Relaxed structures: Ca3Au4Ge2

One point defect at a time was put into Ca3Au4Ge2: Ge vacancy; Au vacancy (9-fold site). The perfect cell has 36 atoms. Its lattice was held, and the atoms relaxed.

A neutral Ge vacancy in Ca3Au4Ge2 (C2/m), 36-atom cell, relaxed in r2SCAN:
35
Lattice="0 9.1017 0 3.4327 -4.5509 -8.0553 -10.6789 0 -0.0424" pbc="T T T"
Ca 3.405 0 -8.054
Ca -1.899 -2.376 -8.048
Ca -1.899 2.376 -8.048
Au -5.154 -2.281 -7.549
Au 0.089 0 -7.547
Au -5.154 2.281 -7.549
Au 0.247 4.551 -7.446
Ca -4.505 0 -5.58
Ca -4.57 4.551 -5.551
Ge -6.738 -2.281 -5.517
Ca 0.823 -2.2 -5.513
Ge -1.413 0 -5.458
Ca 0.823 2.2 -5.513
Ge -6.738 2.281 -5.517
Ge -1.42 4.551 -5.484
Au -7.812 4.551 -4.98
Au -2.321 -2.284 -4.722
Au -7.623 0 -4.7
Au -2.321 2.284 -4.722
Au -4.882 2.217 -3.415
Au 0.441 4.551 -3.376
Au -4.882 6.884 -3.415
Au 0.49 0 -3.231
Ge -5.905 0 -2.586
Ca -7.982 2.426 -2.594
Ca -7.982 6.676 -2.594
Ca -2.726 0 -2.498
Ge -0.471 2.293 -2.548
Ca -2.857 4.551 -2.535
Ge -0.471 6.809 -2.548
Au -7.521 0 -0.663
Au -2.112 2.3 -0.562
Au -2.112 6.802 -0.562
Au -7.299 4.551 -0.499
Ca -0.013 0 -0.036

A neutral Ge vacancy in Ca3Au4Ge2 (C2/m), 36-atom cell, relaxed in PBEsol:
35
Lattice="0 9.0545 0 3.4405 -4.5272 -7.9781 -10.5657 0 0.0166" pbc="T T T"
Ca -1.832 -2.378 -7.944
Ca -1.832 2.378 -7.944
Au -5.046 -2.26 -7.437
Au 0.138 0 -7.439
Au -5.046 2.26 -7.437
Au 0.312 4.527 -7.342
Ca 0.847 -2.189 -5.453
Ca -4.421 0 -5.49
Ca 0.847 2.189 -5.453
Ca -4.487 4.527 -5.48
Ge -6.625 -2.268 -5.415
Ge -1.35 0 -5.357
Ge -6.625 2.268 -5.415
Ge -1.367 4.527 -5.404
Au -7.714 4.527 -4.888
Au -2.285 -2.274 -4.641
Au -7.535 0 -4.611
Au -2.285 2.274 -4.641
Au -4.815 2.207 -3.352
Au -4.815 6.848 -3.352
Au 0.458 4.527 -3.343
Au 0.539 0 -3.195
Ge -5.838 0 -2.528
Ge -0.461 2.277 -2.517
Ca -7.877 2.435 -2.519
Ca -2.842 4.527 -2.48
Ca -7.877 6.619 -2.519
Ge -0.461 6.777 -2.517
Ca -2.688 0 -2.444
Au -7.485 0 -0.647
Au -2.101 2.292 -0.548
Au -2.101 6.763 -0.548
Au -7.192 4.527 -0.439
Ca -0.016 0 -0.033
Ca -0.025 4.527 -0.001

A neutral Au vacancy (9-fold site) in Ca3Au4Ge2 (C2/m), 36-atom cell, relaxed in r2SCAN:
35
Lattice="0 9.1017 0 3.4327 -4.5509 -8.0553 -10.6789 0 -0.0424" pbc="T T T"
Ca 3.395 0 -8.024
Au -5.152 -2.285 -7.551
Au -5.152 2.285 -7.551
Au 0.176 0 -7.539
Au 0.182 4.551 -7.52
Ca -4.514 0 -5.586
Ca 0.826 -2.269 -5.532
Ge -6.726 -2.249 -5.497
Ge -1.405 0 -5.525
Ge -6.726 2.249 -5.497
Ca 0.826 2.269 -5.532
Ca -4.515 4.551 -5.54
Ge -1.414 4.551 -5.512
Au -2.35 -2.269 -4.77
Au -2.35 2.269 -4.77
Au -7.665 4.551 -4.8
Au -7.674 0 -4.712
Au 0.42 4.551 -3.355
Au 0.454 0 -3.306
Au -4.914 2.3 -3.325
Au -4.914 6.802 -3.325
Ge -5.844 0 -2.642
Ca -2.727 0 -2.566
Ge -0.493 2.272 -2.575
Ca -2.718 4.551 -2.556
Ge -0.493 6.83 -2.575
Ca -8.056 2.371 -2.525
Ge -5.844 4.551 -2.472
Ca -8.056 6.731 -2.525
Au -7.427 0 -0.608
Au -2.096 2.272 -0.572
Au -2.096 6.829 -0.572
Ca -0.003 0 -0.048
Ca -5.343 2.284 -0.031
Ca -5.343 6.818 -0.031

A neutral Au vacancy (9-fold site) in Ca3Au4Ge2 (C2/m), 36-atom cell, relaxed in PBEsol:
35
Lattice="0 9.0545 0 3.4405 -4.5272 -7.9781 -10.5657 0 0.0166" pbc="T T T"
Ca 3.409 0 -7.952
Au -5.041 -2.271 -7.423
Au 0.225 0 -7.435
Au -5.041 2.271 -7.423
Au 0.238 4.527 -7.425
Ca 0.855 -2.263 -5.477
Ca -4.423 0 -5.504
Ca 0.855 2.263 -5.477
Ca -4.434 4.527 -5.464
Ge -6.611 -2.237 -5.382
Ge -1.326 0 -5.41
Ge -6.611 2.237 -5.382
Ge -1.364 4.527 -5.44
Au -2.316 -2.258 -4.691
Au -2.316 2.258 -4.691
Au -7.567 4.527 -4.683
Au -7.587 0 -4.618
Au 0.485 0 -3.274
Au -4.823 2.286 -3.265
Au 0.442 4.527 -3.333
Au -4.823 6.768 -3.265
Ge -5.781 0 -2.583
Ge -0.488 2.26 -2.555
Ge -0.488 6.794 -2.555
Ca -2.691 0 -2.512
Ca -2.684 4.527 -2.508
Ca -7.964 2.36 -2.445
Ge -5.792 4.527 -2.435
Ca -7.964 6.695 -2.445
Au -7.37 0 -0.576
Au -2.091 2.264 -0.565
Au -2.091 6.79 -0.565
Ca -0.006 0 -0.042
Ca -5.287 2.267 0.001
Ca -5.287 6.787 0.001
